Relaxed structures: MgSc2Ni

Films of MgSc2Ni with (110) faces were cut to different thicknesses. Each has the bulk's composition, and bare surfaces. Indices refer to the conventional cell of the ordered crystal (P4/mmm). The in-plane lattice was held at the bulk's, and all atoms relaxed.

MgSc2Ni (P4/mmm), relaxed in PBEsol:
{"group": "P4/mmm", "cell": {"a": 3.2, "c": 7.422}, "sites": [["Mg", "1c", 0.5, 0.5, 0], ["Ni", "1d", 0.5, 0.5, 0.5], ["Sc", "2g", 0, 0, 0.3007]]}

MgSc2Ni (P4/mmm), relaxed in r2SCAN+rVV10:
{"group": "P4/mmm", "cell": {"a": 3.214, "c": 7.478}, "sites": [["Mg", "1c", 0.5, 0.5, 0], ["Ni", "1d", 0.5, 0.5, 0.5], ["Sc", "2g", 0, 0, 0.3004]]}

The (110) surface of MgSc2Ni (P4/mmm), 4.5 Å film, relaxed in r2SCAN:
8
Lattice="7.4944 0 0 0 4.5599 0 0 0 15.2625" pbc="T T F"
Sc 2.252 2.28 6.483
Sc 5.243 2.28 6.483
Mg 0 0 6.625
Ni 3.747 0 6.833
Ni 3.747 2.28 8.43
Mg 0 2.28 8.637
Sc 2.252 0 8.78
Sc 5.243 0 8.78

The (110) surface of MgSc2Ni (P4/mmm), 4.5 Å film, relaxed in PBEsol:
8
Lattice="7.4217 0 0 0 4.5251 0 0 0 15.2625" pbc="T T F"
Sc 2.225 2.263 6.495
Sc 5.197 2.263 6.495
Mg 0 0 6.614
Ni 3.711 0 6.835
Ni 3.711 2.263 8.427
Mg 0 2.263 8.648
Sc 2.225 0 8.768
Sc 5.197 0 8.768

The (110) surface of MgSc2Ni (P4/mmm), 4.5 Å film, relaxed in r2SCAN+rVV10:
8
Lattice="7.4762 0 0 0 4.5459 0 0 0 15.2625" pbc="T T F"
Sc 2.245 2.273 6.479
Sc 5.231 2.273 6.479
Mg 0 0 6.623
Ni 3.738 0 6.835
Ni 3.738 2.273 8.427
Mg 0 2.273 8.64
Sc 2.245 0 8.783
Sc 5.231 0 8.783

The (110) surface of MgSc2Ni (P4/mmm), 6.8 Å film, relaxed in r2SCAN:
12
Lattice="7.4944 0 0 0 4.5599 0 0 0 17.5249" pbc="T T F"
Mg 0 0 6.525
Sc 2.28 2.28 6.497
Sc 5.215 2.28 6.497
Ni 3.747 0 6.782
Sc 2.22 0 8.762
Sc 5.275 0 8.762
Mg 0 2.28 8.762
Ni 3.747 2.28 8.762
Ni 3.747 0 10.743
Mg 0 0 11
Sc 2.28 2.28 11.028
Sc 5.215 2.28 11.028

The (110) surface of MgSc2Ni (P4/mmm), 6.8 Å film, relaxed in PBEsol:
12
Lattice="7.4217 0 0 0 4.5251 0 0 0 17.5249" pbc="T T F"
Mg 0 0 6.518
Sc 2.258 2.263 6.519
Sc 5.164 2.263 6.519
Ni 3.711 0 6.799
Sc 2.19 0 8.762
Sc 5.232 0 8.762
Mg 0 2.263 8.762
Ni 3.711 2.263 8.762
Ni 3.711 0 10.726
Mg 0 0 11.007
Sc 2.258 2.263 11.006
Sc 5.164 2.263 11.006

The (110) surface of MgSc2Ni (P4/mmm), 6.8 Å film, relaxed in r2SCAN+rVV10:
12
Lattice="7.4762 0 0 0 4.5459 0 0 0 17.5249" pbc="T T F"
Mg 0 0 6.517
Sc 2.272 2.273 6.495
Sc 5.204 2.273 6.495
Ni 3.738 0 6.789
Sc 2.21 0 8.762
Sc 5.266 0 8.762
Mg 0 2.273 8.762
Ni 3.738 2.273 8.762
Ni 3.738 0 10.736
Mg 0 0 11.008
Sc 2.272 2.273 11.03
Sc 5.204 2.273 11.03

The (110) surface of MgSc2Ni (P4/mmm), 9.0 Å film, relaxed in r2SCAN:
16
Lattice="7.4944 0 0 0 4.5599 0 0 0 19.7874" pbc="T T F"
Mg 0 0 6.548
Sc 2.26 2.28 6.457
Sc 5.234 2.28 6.457
Ni 3.747 0 6.777
Ni 3.747 2.28 8.552
Mg 0 2.28 8.703
Sc 2.255 0 8.773
Sc 5.239 0 8.773
Sc 2.255 2.28 11.015
Sc 5.239 2.28 11.015
Mg 0 0 11.084
Ni 3.747 0 11.235
Ni 3.747 2.28 13.01
Mg 0 2.28 13.239
Sc 2.26 0 13.33
Sc 5.234 0 13.33

The (110) surface of MgSc2Ni (P4/mmm), 9.0 Å film, relaxed in PBEsol:
16
Lattice="7.4217 0 0 0 4.5251 0 0 0 19.7874" pbc="T T F"
Sc 2.238 2.263 6.484
Sc 5.184 2.263 6.484
Mg 0 0 6.557
Ni 3.711 0 6.801
Ni 3.711 2.263 8.562
Mg 0 2.263 8.711
Sc 2.229 0 8.784
Sc 5.192 0 8.784
Sc 2.229 2.263 11.003
Sc 5.192 2.263 11.003
Mg 0 0 11.076
Ni 3.711 0 11.225
Ni 3.711 2.263 12.987
Mg 0 2.263 13.23
Sc 2.238 0 13.304
Sc 5.184 0 13.304

The (110) surface of MgSc2Ni (P4/mmm), 9.0 Å film, relaxed in r2SCAN+rVV10:
16
Lattice="7.4762 0 0 0 4.5459 0 0 0 19.7874" pbc="T T F"
Mg 0 0 6.546
Sc 2.254 2.273 6.461
Sc 5.223 2.273 6.461
Ni 3.738 0 6.787
Ni 3.738 2.273 8.562
Mg 0 2.273 8.705
Sc 2.246 0 8.778
Sc 5.23 0 8.778
Sc 2.246 2.273 11.01
Sc 5.23 2.273 11.01
Mg 0 0 11.083
Ni 3.738 0 11.225
Ni 3.738 2.273 13
Mg 0 2.273 13.241
Sc 2.254 0 13.327
Sc 5.223 0 13.327
